Relaxed structures: Pt2GeSi

Films of Pt2GeSi with (100) faces were cut to different thicknesses. Each has the bulk's composition, and bare surfaces. Indices refer to the conventional cell of the ordered crystal (Pmma). On the tetragonal axes of the simpler crystal in which Si and Ge aren't told apart, (100) is of the type {110}. The in-plane lattice was held at the bulk's, and all atoms relaxed.

The (100) surface of Pt2GeSi (Pmma), 4.9 Å film, relaxed in PBEsol (GPAW):
8
Lattice="4.9019 0 0 0 5.018 0 0 0 15.4492" pbc="T T F"
Pt 0 0.954 6.449
Ge 0 3.418 6.499
Pt 2.451 4.092 6.476
Si 2.451 1.606 6.64
Si 2.451 3.412 8.809
Ge 0 1.6 8.95
Pt 2.451 0.926 8.973
Pt 0 4.064 9.001

The (100) surface of Pt2GeSi (Pmma), 7.3 Å film, relaxed in PBEsol (GPAW):
12
Lattice="4.9019 0 0 0 5.018 0 0 0 17.8983" pbc="T T F"
Ge 0 3.383 6.365
Pt 0 0.917 6.466
Si 2.451 1.636 6.572
Pt 2.451 4.108 6.62
Pt 2.451 0.891 8.949
Ge 0 1.636 8.949
Si 2.451 3.348 8.949
Pt 0 4.09 8.949
Si 2.451 1.636 11.326
Pt 2.451 4.108 11.278
Pt 0 0.917 11.433
Ge 0 3.383 11.533

The (100) surface of Pt2GeSi (Pmma), 9.8 Å film, relaxed in PBEsol (GPAW):
16
Lattice="4.9019 0 0 0 5.018 0 0 0 20.3475" pbc="T T F"
Pt 0 0.952 6.432
Ge 0 3.429 6.355
Si 2.451 1.634 6.619
Pt 2.451 4.134 6.585
Ge 0 1.668 8.847
Si 2.451 3.37 8.871
Pt 0 4.123 8.981
Pt 2.451 0.922 9.056
Pt 2.451 4.096 11.291
Pt 0 0.895 11.366
Si 2.451 1.648 11.476
Ge 0 3.35 11.501
Si 2.451 3.384 13.728
Pt 2.451 0.884 13.762
Pt 0 4.066 13.916
Ge 0 1.589 13.992
